Relaxed structures: SnGe2Si2

In SnGe2Si2, every Si atom was replaced by C or Pb. Each began in the structure of SnGe2Si2, and the atoms and the lattice relaxed within its symmetry.

SnGe2Si2 (Imm2), relaxed in optPBE-vdW (VASP):
{"group": "Imm2", "cell": {"a": 4.115, "b": 4.118, "c": 29.313}, "sites": [["Ge", "2a", 0, 0, 0.2483], ["Ge", "2a", 0, 0, 0.6509], ["Ge", "2b", 0, 0.5, 0.1996], ["Ge", "2b", 0, 0.5, 0.405], ["Si", "2a", 0, 0, 0.0406], ["Si", "2a", 0, 0, 0.4518], ["Si", "2a", 0, 0, 0.8584], ["Si", "2b", 0, 0.5, 0.9963], ["Sn", "2b", 0, 0.5, 0.5948], ["Sn", "2b", 0, 0.5, 0.8045]]}

SnGe2Si2 (Imm2), relaxed in r2SCAN+SOC (our DFT code):
{"group": "Imm2", "cell": {"a": 4.061, "b": 4.065, "c": 28.915}, "sites": [["Ge", "2a", 0, 0, 0.1997], ["Ge", "2a", 0, 0, 0.4046], ["Ge", "2b", 0, 0.5, 0.248], ["Ge", "2b", 0, 0.5, 0.6513], ["Si", "2a", 0, 0, 0.9964], ["Si", "2b", 0, 0.5, 0.0411], ["Si", "2b", 0, 0.5, 0.4515], ["Si", "2b", 0, 0.5, 0.858], ["Sn", "2a", 0, 0, 0.5954], ["Sn", "2a", 0, 0, 0.804]]}

SnGe2Si2 (Imm2), relaxed in HSE06 (our DFT code):
{"group": "Imm2", "cell": {"a": 4.063, "b": 4.065, "c": 28.913}, "sites": [["Ge", "2a", 0, 0, 0.2481], ["Ge", "2a", 0, 0, 0.6511], ["Ge", "2b", 0, 0.5, 0.1996], ["Ge", "2b", 0, 0.5, 0.4047], ["Si", "2a", 0, 0, 0.0411], ["Si", "2a", 0, 0, 0.4516], ["Si", "2a", 0, 0, 0.858], ["Si", "2b", 0, 0.5, 0.9965], ["Sn", "2b", 0, 0.5, 0.5952], ["Sn", "2b", 0, 0.5, 0.8041]]}

SnGe2Si2 (Imm2), relaxed in LDA (CP2K):
{"group": "Imm2", "cell": {"a": 4.009, "b": 4.011, "c": 28.429}, "sites": [["Ge", "2a", 0, 0, 0.2481], ["Ge", "2a", 0, 0, 0.6513], ["Ge", "2b", 0, 0.5, 0.1997], ["Ge", "2b", 0, 0.5, 0.4044], ["Si", "2a", 0, 0, 0.0416], ["Si", "2a", 0, 0, 0.4515], ["Si", "2a", 0, 0, 0.8576], ["Si", "2b", 0, 0.5, 0.9966], ["Sn", "2b", 0, 0.5, 0.5957], ["Sn", "2b", 0, 0.5, 0.8037]]}

SnGe2C2 (Imm2), unstable to distortion according to a learned potential, relaxed in r2SCAN (our DFT code):
{"group": "Imm2", "cell": {"a": 3.51, "b": 3.534, "c": 26.055}, "sites": [["C", "2a", 0, 0, 0.0421], ["C", "2a", 0, 0, 0.4824], ["C", "2a", 0, 0, 0.6221], ["C", "2b", 0, 0.5, 0.0102], ["Ge", "2a", 0, 0, 0.2428], ["Ge", "2a", 0, 0, 0.8613], ["Ge", "2b", 0, 0.5, 0.58], ["Ge", "2b", 0, 0.5, 0.8022], ["Sn", "2b", 0, 0.5, 0.1705], ["Sn", "2b", 0, 0.5, 0.4364]]}

SnGe2C2 (Imm2), unstable to distortion according to a learned potential, relaxed in PBEsol (our DFT code):
{"group": "Imm2", "cell": {"a": 3.38, "b": 3.541, "c": 26.578}, "sites": [["C", "2a", 0, 0, 0.0124], ["C", "2b", 0, 0.5, 0.0397], ["C", "2b", 0, 0.5, 0.4846], ["C", "2b", 0, 0.5, 0.6195], ["Ge", "2a", 0, 0, 0.5789], ["Ge", "2a", 0, 0, 0.8036], ["Ge", "2b", 0, 0.5, 0.2408], ["Ge", "2b", 0, 0.5, 0.8617], ["Sn", "2a", 0, 0, 0.1688], ["Sn", "2a", 0, 0, 0.4399]]}

SnGe2C2 (Imm2), unstable to distortion according to a learned potential, relaxed in HSE06 (our DFT code):
{"group": "Imm2", "cell": {"a": 3.497, "b": 3.509, "c": 26.06}, "sites": [["C", "2a", 0, 0, 0.0098], ["C", "2b", 0, 0.5, 0.042], ["C", "2b", 0, 0.5, 0.4831], ["C", "2b", 0, 0.5, 0.622], ["Ge", "2a", 0, 0, 0.5798], ["Ge", "2a", 0, 0, 0.802], ["Ge", "2b", 0, 0.5, 0.2425], ["Ge", "2b", 0, 0.5, 0.8616], ["Sn", "2a", 0, 0, 0.1701], ["Sn", "2a", 0, 0, 0.4371]]}

SnGe2C2 (Imm2), unstable to distortion according to a learned potential, relaxed in LDA (CP2K):
{"group": "Imm2", "cell": {"a": 3.408, "b": 3.468, "c": 25.797}, "sites": [["C", "2a", 0, 0, 0.0412], ["C", "2a", 0, 0, 0.4823], ["C", "2a", 0, 0, 0.6221], ["C", "2b", 0, 0.5, 0.0113], ["Ge", "2a", 0, 0, 0.2425], ["Ge", "2a", 0, 0, 0.8611], ["Ge", "2b", 0, 0.5, 0.5802], ["Ge", "2b", 0, 0.5, 0.8025], ["Sn", "2b", 0, 0.5, 0.1707], ["Sn", "2b", 0, 0.5, 0.4362]]}

SnGe2Pb2 (Imm2), unstable to distortion according to a learned potential, relaxed in optPBE-vdW (VASP):
{"group": "Imm2", "cell": {"a": 4.486, "b": 4.506, "c": 34.015}, "sites": [["Ge", "2a", 0, 0, 0.2419], ["Ge", "2a", 0, 0, 0.6631], ["Ge", "2b", 0, 0.5, 0.2025], ["Ge", "2b", 0, 0.5, 0.3914], ["Pb", "2a", 0, 0, 0.0616], ["Pb", "2a", 0, 0, 0.4403], ["Pb", "2a", 0, 0, 0.8427], ["Pb", "2b", 0, 0.5, 0.0019], ["Sn", "2b", 0, 0.5, 0.6176], ["Sn", "2b", 0, 0.5, 0.787]]}

SnGe2Pb2 (Imm2), unstable to distortion according to a learned potential, relaxed in r2SCAN+SOC (our DFT code):
{"group": "Imm2", "cell": {"a": 4.436, "b": 4.461, "c": 32.849}, "sites": [["Ge", "2a", 0, 0, 0.2024], ["Ge", "2a", 0, 0, 0.3921], ["Ge", "2b", 0, 0.5, 0.2419], ["Ge", "2b", 0, 0.5, 0.6626], ["Pb", "2a", 0, 0, 0.0018], ["Pb", "2b", 0, 0.5, 0.0608], ["Pb", "2b", 0, 0.5, 0.4408], ["Pb", "2b", 0, 0.5, 0.8432], ["Sn", "2a", 0, 0, 0.6169], ["Sn", "2a", 0, 0, 0.7875]]}

SnGe2Pb2 (Imm2), unstable to distortion according to a learned potential, relaxed in HSE06 (our DFT code):
{"group": "Imm2", "cell": {"a": 4.406, "b": 4.49, "c": 32.785}, "sites": [["Ge", "2a", 0, 0, 0.2419], ["Ge", "2a", 0, 0, 0.6619], ["Ge", "2b", 0, 0.5, 0.2023], ["Ge", "2b", 0, 0.5, 0.3925], ["Pb", "2a", 0, 0, 0.0602], ["Pb", "2a", 0, 0, 0.4408], ["Pb", "2a", 0, 0, 0.843], ["Pb", "2b", 0, 0.5, 0.0029], ["Sn", "2b", 0, 0.5, 0.6165], ["Sn", "2b", 0, 0.5, 0.788]]}

SnGe2Pb2 (Imm2), unstable to distortion according to a learned potential, relaxed in LDA (CP2K):
{"group": "Imm2", "cell": {"a": 4.339, "b": 4.387, "c": 31.463}, "sites": [["Ge", "2a", 0, 0, 0.2019], ["Ge", "2a", 0, 0, 0.3939], ["Ge", "2b", 0, 0.5, 0.2423], ["Ge", "2b", 0, 0.5, 0.6609], ["Pb", "2a", 0, 0, 0.0019], ["Pb", "2b", 0, 0.5, 0.0583], ["Pb", "2b", 0, 0.5, 0.4426], ["Pb", "2b", 0, 0.5, 0.8444], ["Sn", "2a", 0, 0, 0.6144], ["Sn", "2a", 0, 0, 0.7893]]}
